ZrTa2NbB4 (Pmm2)

The starting structure is a calculated one, made by putting other elements into a structure from the Materials Project or the Crystallography Open Database and relaxing it with the learned potential PET-OMat.

How was it computed?
Structure relaxed by r2SCAN in our DFT code. Relaxed separately: PBEsol (our DFT code).

Computing times, on virtual CPUs of a shared AMD EPYC server
Method | k-points | One run
r2SCAN (our DFT code) | 11×11×4 | 60 s on 1 CPU
PBEsol (our DFT code) | 11×11×4 | 53 s on 1 CPU
rMGGAC (VASP) | 11×11×4 | not given
TPSS (VASP) | 11×11×4 | not given
HSE06 (our DFT code) | 9×9×3 | 93 s on 2 CPUs
HISS+SOC (our DFT code) | 9×9×3 | 4.3 min on 8 CPUs
PBEsol+DMFT (w2dynamics) | 12×10×4 | not given
One run is the wall time to compute the 8-atom cell from scratch, at fixed geometry with those k-points, plus any analysis of its bands, orbitals and charges, which differs between methods. DMFT's k-points and times are for primitive cells, which can have fewer atoms, and one run covers its bands and all the iterations of its loop.

The resistivity is only the part that phonons cause in a perfect, ordered crystal, by the Boltzmann equation with harmonic phonons and no thermal expansion. In tests, half of 74 compounds measured 1.1 to 2 times r2SCAN's value, or 1.2 to 2.1 times PBEsol's, in part from their defects. A quarter measured more, carbides often several times as much, and a few about a third less than was computed. Spin-orbit coupling is left out, and can matter with Ta: in tests with Ta, W, Re, Ir and Pt, leaving it out put the resistivity 4 to 36% low. The mean over directions is the inverse of the mean conductivity, and is near a polycrystal's value.

Where are the atoms?
data_ZrTa2NbB4
_symmetry_space_group_name_H-M 'Pmm2'
_symmetry_Int_Tables_number 25
_cell_length_a 3.173
_cell_length_b 3.328
_cell_length_c 8.943
_cell_angle_alpha 90
_cell_angle_beta 90
_cell_angle_gamma 90
loop_
_atom_site_label
_atom_site_fract_x
_atom_site_fract_y
_atom_site_fract_z
B1 0 0 0.7003
B2 0 0.5 0.2122
B3 0.5 0 0.5859
B4 0.5 0.5 0.1036
Zr1 0 0 0.9996
Nb1 0 0.5 0.5007
Ta1 0.5 0 0.296
Ta2 0.5 0.5 0.7828

What does the calculation predict?
Method | Formation energy (eV/atom) | Volume per atom (Å³) | Resistivity from phonons at 300 K (mean over directions), in μΩ cm | Bulk modulus (GPa)
r2SCAN | −0.831 | 11.81 | 16.3 | n/a
PBEsol | −0.828 | 11.61 | 15.2 | 261

It has no band gap in r2SCAN, and the states at the Fermi level are mainly Ta d and Nb d. It has none in HSE06 or HISS+SOC either. Dynamical mean-field theory (PBEsol+DMFT in w2dynamics; U = 3 eV and J = 0.48 eV on Nb d) describes the paramagnet at 600 K. Such results depend on U and J. The paramagnet is a Fermi liquid. It has a mass enhancement of 1.0 and no large unscreened d moment.

What is known of its stability?
At 0 K, r2SCAN finds no imaginary vibration in a supercell of 256 atoms.